Relaxed structures: CrMn2I6

Biaxial strain was applied to CrMn2I6 in the (001) plane. Positive strain is tensile. Indices refer to the conventional cell of the ordered crystal (C2/m). On the hexagonal axes of the simpler crystal in which Cr and Mn aren't told apart, (001) is of the type {0001}. The atoms and the rest of the lattice relaxed, so that the only stress is the imposed one.

CrMn2I6 (C2/m), spin-polarized, relaxed in r2SCAN+rVV10 (VASP):
{"group": "C2/m", "cell": {"a": 7.25, "b": 4.053, "c": 20.535, "beta": 91.93}, "sites": [["Cr", "2a", 0, 0, 0], ["I", "4i", 0.0191, 0, 0.7485], ["I", "4i", 0.1389, 0.5, 0.0801], ["I", "4i", 0.1693, 0.5, 0.5864], ["Mn", "4i", 0.1557, 0.5, 0.3326]]}

CrMn2I6 (C2/m), spin-polarized, relaxed in rev-vdW-DF2 (VASP):
{"group": "C2/m", "cell": {"a": 7.179, "b": 4.033, "c": 20.334, "beta": 91.74}, "sites": [["Cr", "2a", 0, 0, 0], ["I", "4i", 0.0197, 0, 0.7495], ["I", "4i", 0.1421, 0.5, 0.0802], ["I", "4i", 0.1709, 0.5, 0.5859], ["Mn", "4i", 0.1543, 0.5, 0.3325]]}

CrMn2I6 (C2/m), spin-polarized, relaxed in BEEF-vdW (VASP):
{"group": "C2/m", "cell": {"a": 7.44, "b": 4.12, "c": 21.828, "beta": 92.44}, "sites": [["Cr", "2a", 0, 0, 0], ["I", "4i", 0.0235, 0, 0.7436], ["I", "4i", 0.1343, 0.5, 0.0764], ["I", "4i", 0.1723, 0.5, 0.5902], ["Mn", "4i", 0.1516, 0.5, 0.3331]]}

CrMn2I6 (C2/m), -0.5% biaxial strain in the (001) plane, spin-polarized, relaxed in r2SCAN+rVV10 (VASP):
{"group": "C2/m", "cell": {"a": 7.213, "b": 4.033, "c": 20.599, "beta": 91.91}, "sites": [["Cr", "2a", 0, 0, 0], ["I", "4i", 0.0193, 0, 0.7486], ["I", "4i", 0.1388, 0.5, 0.0802], ["I", "4i", 0.169, 0.5, 0.5862], ["Mn", "4i", 0.1558, 0.5, 0.3326]]}

CrMn2I6 (C2/m), -0.5% biaxial strain in the (001) plane, spin-polarized, relaxed in rev-vdW-DF2 (VASP):
{"group": "C2/m", "cell": {"a": 7.143, "b": 4.013, "c": 20.392, "beta": 91.67}, "sites": [["Cr", "2a", 0, 0, 0], ["I", "4i", 0.0197, 0, 0.7496], ["I", "4i", 0.1425, 0.5, 0.0803], ["I", "4i", 0.171, 0.5, 0.5857], ["Mn", "4i", 0.1544, 0.5, 0.3325]]}

CrMn2I6 (C2/m), -0.5% biaxial strain in the (001) plane, spin-polarized, relaxed in BEEF-vdW (VASP):
{"group": "C2/m", "cell": {"a": 7.406, "b": 4.099, "c": 21.876, "beta": 92.45}, "sites": [["Cr", "2a", 0, 0, 0], ["I", "4i", 0.0202, 0, 0.7438], ["I", "4i", 0.1345, 0.5, 0.0765], ["I", "4i", 0.1684, 0.5, 0.59], ["Mn", "4i", 0.1557, 0.5, 0.3331]]}

CrMn2I6 (C2/m), +0.5% biaxial strain in the (001) plane, spin-polarized, relaxed in r2SCAN+rVV10 (VASP):
{"group": "C2/m", "cell": {"a": 7.286, "b": 4.073, "c": 20.467, "beta": 91.92}, "sites": [["Cr", "2a", 0, 0, 0], ["I", "4i", 0.0205, 0, 0.7482], ["I", "4i", 0.1386, 0.5, 0.08], ["I", "4i", 0.1711, 0.5, 0.5863], ["Mn", "4i", 0.154, 0.5, 0.3328]]}

CrMn2I6 (C2/m), +0.5% biaxial strain in the (001) plane, spin-polarized, relaxed in rev-vdW-DF2 (VASP):
{"group": "C2/m", "cell": {"a": 7.215, "b": 4.054, "c": 20.274, "beta": 91.78}, "sites": [["Cr", "2a", 0, 0, 0], ["I", "4i", 0.0198, 0, 0.7493], ["I", "4i", 0.1416, 0.5, 0.0801], ["I", "4i", 0.1711, 0.5, 0.586], ["Mn", "4i", 0.1542, 0.5, 0.3325]]}

CrMn2I6 (C2/m), +0.5% biaxial strain in the (001) plane, spin-polarized, relaxed in BEEF-vdW (VASP):
{"group": "C2/m", "cell": {"a": 7.48, "b": 4.14, "c": 21.751, "beta": 92.51}, "sites": [["Cr", "2a", 0, 0, 0], ["I", "4i", 0.0226, 0, 0.7435], ["I", "4i", 0.1343, 0.5, 0.0763], ["I", "4i", 0.1719, 0.5, 0.5903], ["Mn", "4i", 0.1525, 0.5, 0.3331]]}

CrMn2I6 (C2/m), +1% biaxial strain in the (001) plane, spin-polarized, relaxed in r2SCAN+rVV10 (VASP):
{"group": "C2/m", "cell": {"a": 7.322, "b": 4.094, "c": 20.409, "beta": 91.93}, "sites": [["Cr", "2a", 0, 0, 0], ["I", "4i", 0.0189, 0, 0.748], ["I", "4i", 0.1389, 0.5, 0.0798], ["I", "4i", 0.17, 0.5, 0.5864], ["Mn", "4i", 0.1557, 0.5, 0.3328]]}

CrMn2I6 (C2/m), +1% biaxial strain in the (001) plane, spin-polarized, relaxed in rev-vdW-DF2 (VASP):
{"group": "C2/m", "cell": {"a": 7.251, "b": 4.074, "c": 20.219, "beta": 91.83}, "sites": [["Cr", "2a", 0, 0, 0], ["I", "4i", 0.0194, 0, 0.7491], ["I", "4i", 0.1412, 0.5, 0.08], ["I", "4i", 0.1709, 0.5, 0.5862], ["Mn", "4i", 0.1546, 0.5, 0.3325]]}

CrMn2I6 (C2/m), +1% biaxial strain in the (001) plane, spin-polarized, relaxed in BEEF-vdW (VASP):
{"group": "C2/m", "cell": {"a": 7.517, "b": 4.161, "c": 21.692, "beta": 92.46}, "sites": [["Cr", "2a", 0, 0, 0], ["I", "4i", 0.0208, 0, 0.7435], ["I", "4i", 0.1341, 0.5, 0.0761], ["I", "4i", 0.1714, 0.5, 0.5905], ["Mn", "4i", 0.1539, 0.5, 0.333]]}

CrMn2I6 (C2/m), +1% biaxial strain in the (001) plane, other dimensions held, spin-polarized, relaxed in r2SCAN+rVV10 (VASP):
{"group": "C2/m", "cell": {"a": 7.322, "b": 4.094, "c": 20.535, "beta": 91.95}, "sites": [["Cr", "2a", 0, 0, 0], ["I", "4i", 0.0176, 0, 0.7477], ["I", "4i", 0.1382, 0.5, 0.0795], ["I", "4i", 0.1687, 0.5, 0.5868], ["Mn", "4i", 0.1567, 0.5, 0.3327]]}

CrMn2I6 (C2/m), +1% biaxial strain in the (001) plane, other dimensions held, spin-polarized, relaxed in rev-vdW-DF2 (VASP):
{"group": "C2/m", "cell": {"a": 7.251, "b": 4.074, "c": 20.333, "beta": 91.75}, "sites": [["Cr", "2a", 0, 0, 0], ["I", "4i", 0.0192, 0, 0.7488], ["I", "4i", 0.1405, 0.5, 0.0797], ["I", "4i", 0.1712, 0.5, 0.5865], ["Mn", "4i", 0.1546, 0.5, 0.3324]]}

CrMn2I6 (C2/m), +1% biaxial strain in the (001) plane, other dimensions held, spin-polarized, relaxed in BEEF-vdW (VASP):
{"group": "C2/m", "cell": {"a": 7.517, "b": 4.161, "c": 21.825, "beta": 92.48}, "sites": [["Cr", "2a", 0, 0, 0], ["I", "4i", 0.0165, 0, 0.7432], ["I", "4i", 0.1338, 0.5, 0.0758], ["I", "4i", 0.1671, 0.5, 0.591], ["Mn", "4i", 0.1583, 0.5, 0.3329]]}
